Relaxed structures: Ta2PtAl3

In Ta2PtAl3, a fraction x of the Ta atoms was replaced by Ti. Every composition used one cell of 12 atoms with 4 of these sites, and the atoms and the lattice relaxed.

Ta2PtAl3 (P63/mmc), relaxed in PBEsol (VASP):
{"group": "P6_3/mmc", "cell": {"a": 5.149, "c": 7.974}, "sites": [["Al", "6h", 0.1712, 0.3425, 0.75], ["Pt", "2a", 0, 0, 0], ["Ta", "4f", "1/3", "2/3", 0.0721]]}

Ta2PtAl3 (P63/mmc), relaxed in BEEF-vdW (VASP):
{"group": "P6_3/mmc", "cell": {"a": 5.192, "c": 8.058}, "sites": [["Al", "6h", 0.1715, 0.343, 0.75], ["Pt", "2a", 0, 0, 0], ["Ta", "4f", "1/3", "2/3", 0.0719]]}

Ta2PtAl3 (P63/mmc), relaxed in BLYP (Quantum ESPRESSO):
{"group": "P6_3/mmc", "cell": {"a": 5.265, "c": 8.074}, "sites": [["Al", "6h", 0.1721, 0.3441, 0.75], ["Pt", "2a", 0, 0, 0], ["Ta", "4f", "1/3", "2/3", 0.0741]]}

Ta2PtAl3 (P63/mmc), relaxed in revTPSS (VASP):
{"group": "P6_3/mmc", "cell": {"a": 5.144, "c": 7.993}, "sites": [["Al", "6h", 0.1712, 0.3424, 0.75], ["Pt", "2a", 0, 0, 0], ["Ta", "4f", "1/3", "2/3", 0.0716]]}

Ta3TiPt2Al6 (P3m1), relaxed in PBEsol (VASP):
{"group": "P3m1", "cell": {"a": 5.144, "c": 7.994}, "sites": [["Al", "3d", 0.1714, 0.3428, 0.7506], ["Al", "3d", 0.3422, 0.1711, 0.2492], ["Pt", "1a", 0, 0, 0.5003], ["Pt", "1a", 0, 0, 0.9999], ["Ta", "1b", "1/3", "2/3", 0.4315], ["Ta", "1c", "2/3", "1/3", 0.5728], ["Ta", "1c", "2/3", "1/3", 0.9257], ["Ti", "1b", "1/3", "2/3", 0.0704]]}

TaTiPtAl3 (P63mc), relaxed in PBEsol (VASP):
{"group": "P6_3mc", "cell": {"a": 5.14, "c": 8.014}, "sites": [["Al", "6c", 0.1711, 0.3422, 0.7495], ["Pt", "2a", 0, 0, 0.0001], ["Ta", "2b", "1/3", "2/3", 0.4288], ["Ti", "2b", "1/3", "2/3", 0.0726]]}

TaTiPtAl3 (P63mc), relaxed in BEEF-vdW (VASP):
{"group": "P6_3mc", "cell": {"a": 5.185, "c": 8.094}, "sites": [["Al", "6c", 0.1714, 0.3429, 0.7495], ["Pt", "2a", 0, 0, 0.0003], ["Ta", "2b", "1/3", "2/3", 0.4289], ["Ti", "2b", "1/3", "2/3", 0.0721]]}

TaTiPtAl3 (P63mc), relaxed in BLYP (Quantum ESPRESSO):
{"group": "P6_3mc", "cell": {"a": 5.256, "c": 8.119}, "sites": [["Al", "6c", 0.1719, 0.3438, 0.7497], ["Pt", "2a", 0, 0, 0.0008], ["Ta", "2b", "1/3", "2/3", 0.4247], ["Ti", "2b", "1/3", "2/3", 0.0753]]}

TaTiPtAl3 (P63mc), relaxed in revTPSS (VASP):
{"group": "P6_3mc", "cell": {"a": 5.132, "c": 8.035}, "sites": [["Al", "6c", 0.1711, 0.3422, 0.7495], ["Pt", "2a", 0, 0, 0.0001], ["Ta", "2b", "1/3", "2/3", 0.4301], ["Ti", "2b", "1/3", "2/3", 0.0713]]}

TaTi3Pt2Al6 (P3m1), spin-polarized, relaxed in PBEsol (VASP):
{"group": "P3m1", "cell": {"a": 5.142, "c": 8.039}, "sites": [["Al", "3d", 0.1708, 0.3417, 0.7492], ["Al", "3d", 0.3417, 0.1709, 0.2501], ["Pt", "1a", 0, 0, 0.0004], ["Pt", "1a", 0, 0, 0.4998], ["Ta", "1b", "1/3", "2/3", 0.4275], ["Ti", "1b", "1/3", "2/3", 0.0755], ["Ti", "1c", "2/3", "1/3", 0.5695], ["Ti", "1c", "2/3", "1/3", 0.9291]]}

Ti2PtAl3 (P63/mmc), spin-polarized, relaxed in BEEF-vdW (VASP) (doubtful):
{"group": "P6_3/mmc", "cell": {"a": 5.196, "c": 8.142}, "sites": [["Al", "6h", 0.171, 0.342, 0.75], ["Pt", "2a", 0, 0, 0], ["Ti", "4f", "1/3", "2/3", 0.0697]]}

Ti2PtAl3 (P63/mmc), spin-polarized, relaxed in BLYP (Quantum ESPRESSO) (doubtful):
{"group": "P6_3/mmc", "cell": {"a": 5.258, "c": 8.172}, "sites": [["Al", "6h", 0.1715, 0.343, 0.75], ["Pt", "2a", 0, 0, 0], ["Ti", "4f", "1/3", "2/3", 0.0752]]}

Ti2PtAl3 (P63/mmc), spin-polarized, relaxed in revTPSS (VASP) (doubtful):
{"group": "P6_3/mmc", "cell": {"a": 5.14, "c": 8.081}, "sites": [["Al", "6h", 0.1707, 0.3413, 0.75], ["Pt", "2a", 0, 0, 0], ["Ti", "4f", "1/3", "2/3", 0.0683]]}
